Hexagonal ScAlB2N4 from first principles

This crystal was built from GaAlB2N4 (P-6m2; itself made from BN by substitution) by replacing Ga by Sc.

Method
Structure relaxed by rev-vdW-DF2 in the program VASP.

Computing times, on virtual CPUs of a shared server
Method | k-points | One run
rev-vdW-DF2 (VASP) | 14×14×3 | 1.8 min on 1 CPU
One run is the wall time to compute the 8-atom cell from scratch, at fixed geometry with those k-points, plus any analysis of its bands, orbitals and charges, which differs between methods.

A machine-learned potential finds that this structure, once disturbed, distorts and gains at least 829 meV per atom.

Structure
The crystal is hexagonal (P-6m2). Its primitive cell in JSON:
{"lattice_angstrom": [[3.0398, 0.0, 0.0], [-1.5199, 2.6326, 0.0], [0.0, 0.0, 11.0018]], "species": ["B", "B", "N", "N", "N", "N", "Al", "Sc"], "fractional": [[0.6667, 0.3333, 0.7698], [0.6667, 0.3333, 0.2302], [0.0, 0.0, 0.7681], [0.3333, 0.6667, 0.0], [0.0, 0.0, 0.2319], [0.3333, 0.6667, 0.5], [0.0, 0.0, 0.5], [0.0, 0.0, 0.0]]}

Sc has 3 N at 1.76 Å; Al has 3 N at 1.76 Å; B has 3 N at 1.76 Å.

Properties
Property | rev-vdW-DF2
Formation energy (eV/atom) | −0.154
Volume per atom (Å³) | 11.01

It has no band gap in rev-vdW-DF2.